Relaxed structures from a DFT study of Cd on Ge's site in GeTe (R3m)

They can include metastable forms and reference structures, such as a clean host or a free molecule. Learned potentials proposed many of the starting structures, and made any amorphous part.

A periodic cell (CdGe24Te25, charge -2), relaxed in DD-RSH-CAM:
50
Lattice="0 0 -10.8076 10.4285 6.0209 -3.6025 0 -12.0418 -3.6025" pbc="T T T"
Ge 8.328 -4.818 -14.526
Ge 10.399 -1.259 -14.534
Te 6.275 -6.002 -12.958
Te 4.203 -2.402 -12.955
Te 8.349 -2.395 -12.96
Te 0.022 -9.57 -12.871
Te 4.172 -9.631 -12.938
Te 2.108 -5.968 -12.948
Te 6.251 1.215 -12.945
Te 8.264 4.771 -12.849
Ge 6.306 3.64 -10.975
Ge 2.091 -10.833 -10.932
Ge 4.152 -7.231 -10.908
Ge 6.272 -3.668 -10.899
Ge 2.065 -3.615 -10.855
Ge 10.412 -3.608 -10.888
Ge 8.332 -0.016 -10.899
Ge 10.418 3.599 -10.923
Ge 4.17 -0.021 -10.829
Te 2.108 -8.405 -9.361
Te 6.282 -8.413 -9.352
Te 4.202 -4.821 -9.356
Te 8.369 2.415 -9.354
Te 0.025 -4.801 -9.344
Te 8.377 -4.802 -9.338
Te 2.15 -1.217 -9.268
Te 6.318 -1.212 -9.346
Ge 6.227 -6.056 -7.251
Ge 2.057 -6.035 -7.302
Ge 4.111 -2.41 -7.331
Ge 8.332 -2.431 -7.253
Ge 6.244 1.19 -7.304
Ge 10.39 1.243 -7.297
Ge 8.325 4.806 -7.279
Te 0.02 -7.2 -5.751
Te 2.099 -3.61 -5.758
Te 0.029 0.015 -5.775
Te 4.202 0.007 -5.762
Te 8.358 0.025 -5.754
Te 4.177 -7.238 -5.74
Te 6.284 -3.598 -5.739
Ge 4.15 -4.819 -3.694
Ge 2.083 -1.221 -3.684
Ge 6.229 -1.221 -3.701
Ge 4.135 2.385 -3.709
Ge 8.298 2.398 -3.653
Ge 2.065 -8.423 -3.624
Te 2.122 1.225 -2.167
Te 0.03 -2.384 -2.132
Cd 0.01 0.007 -0.193
